Crystal record: Sn2N2Se (P63/mmc)

Sn2N2Se was derived from Hf2N2Se (P63/mmc) by replacing Hf by Sn.

We optimised the atoms and lattice with plane-wave r2SCAN in VASP, keeping the symmetry. We then ran AM05 (Quantum ESPRESSO) on the result. For comparison we relaxed it with PBEsol (VASP) and the machine-learned potential SevenNet-l3i5.

Computing times, on virtual CPUs of a shared Intel Xeon server
Method | k-points | One run
r2SCAN (VASP) | 10×10×3 | not given
PBEsol (VASP) | 10×10×3 | not given
AM05 (Quantum ESPRESSO) | 10×10×3 | 5.2 min on 4 CPUs
SCAN (VASP) | 10×10×3 | not given
HSE06 (VASP) | 10×10×4 | not given
HSE03 (VASP) | 6×6×2 | not given
SevenNet-l3i5 | n/a | under 1 s on 1 CPU
One run is the wall time to compute the 10-atom cell from scratch, at fixed geometry with those k-points, plus any analysis of its bands, orbitals and charges, which differs between methods. HSE06 (VASP) takes its exact exchange from every second k-point along each axis.

A machine-learned potential finds that this structure, once disturbed, distorts and gains at least 88 meV per atom. The density of states is a broadened average over interpolated bands, and can be 20% or more from the value at the Fermi level itself.

data_Sn2N2Se
_symmetry_space_group_name_H-M 'P63/mmc'
_symmetry_Int_Tables_number 194
_cell_length_a 3.617
_cell_length_b 3.617
_cell_length_c 14.024
_cell_angle_alpha 90
_cell_angle_beta 90
_cell_angle_gamma 120
loop_
_atom_site_label
_atom_site_fract_x
_atom_site_fract_y
_atom_site_fract_z
N1 0.6667 0.3333 0.064
Se1 0 0 0.25
Sn1 0.3333 0.6667 0.1011

Formation energy (eV/atom): r2SCAN gives 0.199, PBEsol gives 0.160, SevenNet-l3i5 gives 0.245
Volume per atom (Å³): r2SCAN gives 15.89, PBEsol gives 15.83, SevenNet-l3i5 gives 16.37
Density of states at E_F (states/eV per atom): r2SCAN gives 0.11, PBEsol gives 0.21, AM05 gives 0.19
Highest phonon at Γ (cm⁻¹): PBEsol gives 544, SevenNet-l3i5 gives 497

It has no band gap in r2SCAN. It has none in HSE06 either. Local-orbital LDA in the program SIESTA disagrees on the formation energy, giving −0.063 eV/atom.

At 0 K, r2SCAN finds it unstable against strain. In r2SCAN it is unstable against its elements.